Relaxed structures: VFe3

In VFe3, every V atom was replaced by Ti, Nb, Mo or Ta. Each began in the structure of VFe3, and the atoms and the lattice relaxed within its symmetry.

VFe3 (Pm-3m), spin-polarized, relaxed in PBEsol (VASP) (doubtful):
{"group": "Pm-3m", "cell": {"a": 3.501}, "sites": [["Fe", "3c", 0, 0.5, 0.5], ["V", "1a", 0, 0, 0]]}

VFe3 (Pm-3m), spin-polarized, relaxed in r2SCAN (GPAW) (doubtful):
{"group": "Pm-3m", "cell": {"a": 3.648}, "sites": [["Fe", "3c", 0, 0.5, 0.5], ["V", "1a", 0, 0, 0]]}

VFe3 (Pm-3m), spin-polarized, relaxed in MS-B86bl (VASP) (doubtful):
{"group": "Pm-3m", "cell": {"a": 3.543}, "sites": [["Fe", "3c", 0, 0.5, 0.5], ["V", "1a", 0, 0, 0]]}

TiFe3 (Pm-3m), spin-polarized, unstable to distortion according to a learned potential, relaxed in MS-B86bl (VASP) (doubtful):
{"group": "Pm-3m", "cell": {"a": 3.679}, "sites": [["Fe", "3c", 0, 0.5, 0.5], ["Ti", "1a", 0, 0, 0]]}

NbFe3 (Pm-3m), spin-polarized, relaxed in PBEsol (VASP):
{"group": "Pm-3m", "cell": {"a": 3.623}, "sites": [["Fe", "3c", 0, 0.5, 0.5], ["Nb", "1a", 0, 0, 0]]}

NbFe3 (Pm-3m), spin-polarized, relaxed in r2SCAN (GPAW) (doubtful):
{"group": "Pm-3m", "cell": {"a": 3.722}, "sites": [["Fe", "3c", 0, 0.5, 0.5], ["Nb", "1a", 0, 0, 0]]}

NbFe3 (Pm-3m), spin-polarized, relaxed in MS-B86bl (VASP):
{"group": "Pm-3m", "cell": {"a": 3.653}, "sites": [["Fe", "3c", 0, 0.5, 0.5], ["Nb", "1a", 0, 0, 0]]}

MoFe3 (Pm-3m), spin-polarized, relaxed in PBEsol (VASP):
{"group": "Pm-3m", "cell": {"a": 3.559}, "sites": [["Fe", "3c", 0, 0.5, 0.5], ["Mo", "1a", 0, 0, 0]]}

MoFe3 (Pm-3m), spin-polarized, relaxed in r2SCAN (GPAW) (doubtful):
{"group": "Pm-3m", "cell": {"a": 3.649}, "sites": [["Fe", "3c", 0, 0.5, 0.5], ["Mo", "1a", 0, 0, 0]]}

MoFe3 (Pm-3m), spin-polarized, relaxed in MS-B86bl (VASP):
{"group": "Pm-3m", "cell": {"a": 3.598}, "sites": [["Fe", "3c", 0, 0.5, 0.5], ["Mo", "1a", 0, 0, 0]]}

TaFe3 (Pm-3m), spin-polarized, relaxed in r2SCAN (GPAW) (doubtful):
{"group": "Pm-3m", "cell": {"a": 3.716}, "sites": [["Fe", "3c", 0, 0.5, 0.5], ["Ta", "1a", 0, 0, 0]]}

TaFe3 (Pm-3m), spin-polarized, relaxed in MS-B86bl (VASP):
{"group": "Pm-3m", "cell": {"a": 3.652}, "sites": [["Fe", "3c", 0, 0.5, 0.5], ["Ta", "1a", 0, 0, 0]]}

TaFe3 (Pm-3m), spin-polarized, relaxed in LDA (SIESTA):
{"group": "Pm-3m", "cell": {"a": 3.586}, "sites": [["Fe", "3c", 0, 0.5, 0.5], ["Ta", "1a", 0, 0, 0]]}

NbFe3 (Pm-3m), held on the lattice of VFe3, spin-polarized, relaxed in PBEsol (VASP):
{"group": "Pm-3m", "cell": {"a": 3.501}, "sites": [["Fe", "3c", 0, 0.5, 0.5], ["Nb", "1a", 0, 0, 0]]}

NbFe3 (Pm-3m), held on the lattice of VFe3, spin-polarized, relaxed in r2SCAN (GPAW) (doubtful):
{"group": "Pm-3m", "cell": {"a": 3.648}, "sites": [["Fe", "3c", 0, 0.5, 0.5], ["Nb", "1a", 0, 0, 0]]}

NbFe3 (Pm-3m), held on the lattice of VFe3, spin-polarized, relaxed in MS-B86bl (VASP):
{"group": "Pm-3m", "cell": {"a": 3.543}, "sites": [["Fe", "3c", 0, 0.5, 0.5], ["Nb", "1a", 0, 0, 0]]}
